Relaxed structures: Sc3ZrSn2N2

In Sc3ZrSn2N2, one Zr atom in 4 was replaced by Ti, Nb or Mo. All runs used one cell of 32 atoms, in which the atoms and the lattice relaxed.

Sc3ZrSn2N2 (P3m1), relaxed in r2SCAN:
{"group": "P3m1", "cell": {"a": 3.292, "c": 14.491}, "sites": [["N", "1b", "1/3", "2/3", 0.4166], ["N", "1b", "1/3", "2/3", 0.9228], ["Sc", "1a", 0, 0, 0.0005], ["Sc", "1a", 0, 0, 0.3359], ["Sc", "1c", "2/3", "1/3", 0.4991], ["Sn", "1a", 0, 0, 0.6654], ["Sn", "1c", "2/3", "1/3", 0.1685], ["Zr", "1c", "2/3", "1/3", 0.8326]]}

Sc3ZrSn2N2 (P3m1), relaxed in PBEsol:
{"group": "P3m1", "cell": {"a": 3.262, "c": 14.403}, "sites": [["N", "1c", "2/3", "1/3", 0.0782], ["N", "1c", "2/3", "1/3", 0.5831], ["Sc", "1a", 0, 0, 0.6638], ["Sc", "1a", 0, 0, 0.9996], ["Sc", "1b", "1/3", "2/3", 0.5009], ["Sn", "1a", 0, 0, 0.3344], ["Sn", "1b", "1/3", "2/3", 0.8315], ["Zr", "1b", "1/3", "2/3", 0.1668]]}

Sc3ZrSn2N2 (P3m1), relaxed in HSE06:
{"group": "P3m1", "cell": {"a": 3.277, "c": 14.496}, "sites": [["N", "1a", 0, 0, 0.0766], ["N", "1a", 0, 0, 0.5835], ["Sc", "1b", "1/3", "2/3", 0.664], ["Sc", "1b", "1/3", "2/3", 0.9999], ["Sc", "1c", "2/3", "1/3", 0.5009], ["Sn", "1b", "1/3", "2/3", 0.3344], ["Sn", "1c", "2/3", "1/3", 0.8314], ["Zr", "1c", "2/3", "1/3", 0.1676]]}

Ti substituting for Zr in Sc3ZrSn2N2 (P3m1), 1 in 4, relaxed in r2SCAN:
{"group": "P3m1", "cell": {"a": 6.573, "c": 14.397}, "sites": [["N", "1c", "2/3", "1/3", 0.4177], ["N", "1c", "2/3", "1/3", 0.9208], ["N", "3d", 0.163, 0.3261, 0.9185], ["N", "3d", 0.1668, 0.3335, 0.4175], ["Sc", "1a", 0, 0, 0.4994], ["Sc", "1b", "1/3", "2/3", 0.3364], ["Sc", "1b", "1/3", "2/3", 0.9981], ["Sc", "3d", 0.3318, 0.1659, 0.9989], ["Sc", "3d", 0.3337, 0.1669, 0.3361], ["Sc", "3d", 0.5002, 0.0003, 0.5008], ["Sn", "1a", 0, 0, 0.168], ["Sn", "1b", "1/3", "2/3", 0.6658], ["Sn", "3d", 0.0008, 0.5004, 0.1676], ["Sn", "3d", 0.325, 0.1625, 0.6686], ["Ti", "1a", 0, 0, 0.8391], ["Zr", "3d", 0.0004, 0.5002, 0.8323]]}

Ti substituting for Zr in Sc3ZrSn2N2 (P3m1), 1 in 4, relaxed in PBEsol:
{"group": "P3m1", "cell": {"a": 6.509, "c": 14.326}, "sites": [["N", "1c", "2/3", "1/3", 0.4179], ["N", "1c", "2/3", "1/3", 0.9204], ["N", "3d", 0.163, 0.3259, 0.9179], ["N", "3d", 0.1668, 0.3335, 0.4177], ["Sc", "1a", 0, 0, 0.4993], ["Sc", "1b", "1/3", "2/3", 0.3367], ["Sc", "1b", "1/3", "2/3", 0.9979], ["Sc", "3d", 0.3319, 0.1659, 0.9989], ["Sc", "3d", 0.3337, 0.1668, 0.3364], ["Sc", "3d", 0.5001, 0.0003, 0.5006], ["Sn", "1a", 0, 0, 0.168], ["Sn", "1b", "1/3", "2/3", 0.6659], ["Sn", "3d", 0.0008, 0.5004, 0.1676], ["Sn", "3d", 0.3258, 0.1629, 0.6686], ["Ti", "1a", 0, 0, 0.8395], ["Zr", "3d", 0.0001, 0.5001, 0.8327]]}

Ti substituting for Zr in Sc3ZrSn2N2 (P3m1), 1 in 4, relaxed in HSE06:
{"group": "P3m1", "cell": {"a": 6.547, "c": 14.378}, "sites": [["N", "1c", "2/3", "1/3", 0.4176], ["N", "1c", "2/3", "1/3", 0.9209], ["N", "3d", 0.1628, 0.3257, 0.9185], ["N", "3d", 0.1667, 0.3335, 0.4174], ["Sc", "1a", 0, 0, 0.4996], ["Sc", "1b", "1/3", "2/3", 0.3365], ["Sc", "1b", "1/3", "2/3", 0.9975], ["Sc", "3d", 0.3319, 0.1659, 0.9985], ["Sc", "3d", 0.3337, 0.1669, 0.3362], ["Sc", "3d", 0.5001, 0.0003, 0.5009], ["Sn", "1a", 0, 0, 0.1679], ["Sn", "1b", "1/3", "2/3", 0.6661], ["Sn", "3d", 0.0009, 0.5004, 0.1675], ["Sn", "3d", 0.3254, 0.1627, 0.6688], ["Ti", "1a", 0, 0, 0.8393], ["Zr", "3d", 0.0002, 0.5001, 0.8325]]}

Nb substituting for Zr in Sc3ZrSn2N2 (P3m1), 1 in 4, relaxed in r2SCAN:
{"group": "P3m1", "cell": {"a": 6.55, "c": 14.497}, "sites": [["N", "1c", "2/3", "1/3", 0.4173], ["N", "1c", "2/3", "1/3", 0.9233], ["N", "3d", 0.1664, 0.3328, 0.9225], ["N", "3d", 0.1667, 0.3334, 0.4168], ["Nb", "1a", 0, 0, 0.8326], ["Sc", "1a", 0, 0, 0.4987], ["Sc", "1b", "1/3", "2/3", 0.0001], ["Sc", "1b", "1/3", "2/3", 0.3362], ["Sc", "3d", 0.0001, 0.5001, 0.5003], ["Sc", "3d", 0.3312, 0.1656, 0.9997], ["Sc", "3d", 0.3338, 0.1669, 0.3359], ["Sn", "1a", 0, 0, 0.1684], ["Sn", "1b", "1/3", "2/3", 0.6643], ["Sn", "3d", 0.3283, 0.1642, 0.667], ["Sn", "3d", 0.5002, 0.0003, 0.1683], ["Zr", "3d", 0.0012, 0.5006, 0.8313]]}

Nb substituting for Zr in Sc3ZrSn2N2 (P3m1), 1 in 4, relaxed in PBEsol:
{"group": "P3m1", "cell": {"a": 6.487, "c": 14.419}, "sites": [["N", "1c", "2/3", "1/3", 0.4175], ["N", "1c", "2/3", "1/3", 0.9225], ["N", "3d", 0.1657, 0.3314, 0.9212], ["N", "3d", 0.1667, 0.3334, 0.4171], ["Nb", "1a", 0, 0, 0.8336], ["Sc", "1a", 0, 0, 0.4987], ["Sc", "1b", "1/3", "2/3", 0.3365], ["Sc", "1b", "1/3", "2/3", 0.9996], ["Sc", "3d", 0.3317, 0.1658, 0.9997], ["Sc", "3d", 0.3337, 0.1669, 0.3363], ["Sc", "3d", 0.5, 0, 0.5002], ["Sn", "1a", 0, 0, 0.1684], ["Sn", "1b", "1/3", "2/3", 0.6646], ["Sn", "3d", 0.3286, 0.1643, 0.6672], ["Sn", "3d", 0.5001, 0.0002, 0.1683], ["Zr", "3d", 0.0006, 0.5003, 0.8316]]}

Nb substituting for Zr in Sc3ZrSn2N2 (P3m1), 1 in 4, relaxed in HSE06:
{"group": "P3m1", "cell": {"a": 6.522, "c": 14.489}, "sites": [["N", "1c", "2/3", "1/3", 0.4172], ["N", "1c", "2/3", "1/3", 0.9237], ["N", "3d", 0.1665, 0.333, 0.9226], ["N", "3d", 0.1666, 0.3332, 0.4167], ["Nb", "1a", 0, 0, 0.8323], ["Sc", "1a", 0, 0, 0.4987], ["Sc", "1b", "1/3", "2/3", 0.3363], ["Sc", "1b", "1/3", "2/3", 0.9997], ["Sc", "3d", 0.0003, 0.5001, 0.5004], ["Sc", "3d", 0.3311, 0.1656, 0.9992], ["Sc", "3d", 0.3338, 0.1669, 0.336], ["Sn", "1a", 0, 0, 0.1685], ["Sn", "1b", "1/3", "2/3", 0.6646], ["Sn", "3d", 0.3289, 0.1645, 0.6673], ["Sn", "3d", 0.5002, 0.0004, 0.1683], ["Zr", "3d", 0.0012, 0.5006, 0.8313]]}

Mo substituting for Zr in Sc3ZrSn2N2 (P3m1), 1 in 4, relaxed in r2SCAN:
{"group": "P3m1", "cell": {"a": 6.54, "c": 14.465}, "sites": [["Mo", "1a", 0, 0, 0.8319], ["N", "1c", "2/3", "1/3", 0.4178], ["N", "1c", "2/3", "1/3", 0.9233], ["N", "3d", 0.1667, 0.3333, 0.417], ["N", "3d", 0.1674, 0.3348, 0.9218], ["Sc", "1a", 0, 0, 0.4982], ["Sc", "1b", "1/3", "2/3", 0.0006], ["Sc", "1b", "1/3", "2/3", 0.3362], ["Sc", "3d", 0.0007, 0.5003, 0.5011], ["Sc", "3d", 0.3294, 0.1647, 0.9989], ["Sc", "3d", 0.3343, 0.1671, 0.3358], ["Sn", "1a", 0, 0, 0.1682], ["Sn", "1b", "1/3", "2/3", 0.6647], ["Sn", "3d", 0.3244, 0.1622, 0.6682], ["Sn", "3d", 0.5004, 0.0008, 0.1681], ["Zr", "3d", 0.002, 0.501, 0.831]]}

Mo substituting for Zr in Sc3ZrSn2N2 (P3m1), 1 in 4, relaxed in PBEsol:
{"group": "P3m1", "cell": {"a": 6.474, "c": 14.397}, "sites": [["Mo", "1a", 0, 0, 0.8333], ["N", "1c", "2/3", "1/3", 0.418], ["N", "1c", "2/3", "1/3", 0.9226], ["N", "3d", 0.1662, 0.3325, 0.9205], ["N", "3d", 0.1667, 0.3335, 0.4174], ["Sc", "1a", 0, 0, 0.4983], ["Sc", "1b", "1/3", "2/3", 0.3365], ["Sc", "1b", "1/3", "2/3", 0.9997], ["Sc", "3d", 0.0004, 0.5002, 0.5009], ["Sc", "3d", 0.3301, 0.165, 0.999], ["Sc", "3d", 0.3341, 0.167, 0.3362], ["Sn", "1a", 0, 0, 0.1683], ["Sn", "1b", "1/3", "2/3", 0.6649], ["Sn", "3d", 0.3252, 0.1626, 0.6683], ["Sn", "3d", 0.5002, 0.0005, 0.168], ["Zr", "3d", 0.001, 0.5005, 0.8313]]}

Mo substituting for Zr in Sc3ZrSn2N2 (P3m1), 1 in 4, relaxed in HSE06:
{"group": "P3m1", "cell": {"a": 6.513, "c": 14.453}, "sites": [["Mo", "1a", 0, 0, 0.8316], ["N", "1c", "2/3", "1/3", 0.4176], ["N", "1c", "2/3", "1/3", 0.9237], ["N", "3d", 0.1665, 0.3329, 0.417], ["N", "3d", 0.1679, 0.3357, 0.922], ["Sc", "1a", 0, 0, 0.4982], ["Sc", "1b", "1/3", "2/3", 0.0003], ["Sc", "1b", "1/3", "2/3", 0.3363], ["Sc", "3d", 0.0011, 0.5005, 0.5012], ["Sc", "3d", 0.3291, 0.1646, 0.9983], ["Sc", "3d", 0.3345, 0.1672, 0.3358], ["Sn", "1a", 0, 0, 0.1682], ["Sn", "1b", "1/3", "2/3", 0.6649], ["Sn", "3d", 0.3254, 0.1627, 0.6684], ["Sn", "3d", 0.5004, 0.0009, 0.1681], ["Zr", "3d", 0.002, 0.501, 0.8311]]}
